TaMoB (Cmcm)

The starting structure is a calculated one from the Alexandria database (agm003606378).

How was it computed?
The geometry is from r2SCAN (VASP, 520 eV cutoff) under symmetry constraints. Single-point runs followed with RPA@r2SCAN (VASP). Values from the machine-learned potential PET-OMat-S follow a separate relaxation.

Computing times, on virtual CPUs of a shared Intel Xeon server
Method | k-points | One run
r2SCAN (VASP) | 12×11×11 | not given
r2SCAN (GPAW) | 12×11×11 | 7.7 min on 8 CPUs
LAK (VASP) | 12×11×11 | not given
RPA@r2SCAN (VASP) | n/a | not given
PET-OMat-S | n/a | under 1 s on 1 CPU
One run is the wall time to compute the 6-atom cell from scratch, at fixed geometry with those k-points, plus any analysis of its bands, orbitals and charges, which differs between methods. The RPA's time for a cell covers about twenty starts of its program, on the primitive cell and several k-meshes, which count as one run.

The RPA's numerical error is about 5 meV per atom in a crystal with a clear gap and 15 in one without, or at times three times that, so it doesn't resolve smaller differences. The density of states is a broadened average over interpolated bands, and can be 20% or more from the value at the Fermi level itself.

What does the calculation predict?
Property | r2SCAN | RPA@r2SCAN | PET-OMat-S
Formation energy (eV/atom) | −0.587 | −0.585 | −0.551
Volume per atom (Å³) | 12.81 | n/a | 12.89
Bulk modulus (GPa) | n/a | n/a | 264
Density of states at E_F (states/eV per atom) | 0.33 | n/a | n/a

It has no band gap in r2SCAN, and the states at the Fermi level are mainly Mo d and Ta d.

What is known of its stability?
At 0 K, PET-OMat-S finds no imaginary vibration in a supercell of 24 atoms.

Where are the atoms?
The crystal is orthorhombic (Cmcm). Its primitive cell in POSCAR format:
TaMoB
1.0
0 0 -3.1653
-3.2537 0 0
-1.6269 7.4623 0
B Mo Ta
2 2 2
Direct
0.75 0.5348 0.9304
0.25 0.4652 0.0696
0.75 0.701 0.598
0.25 0.299 0.402
0.75 0.9136 0.1727
0.25 0.0864 0.8273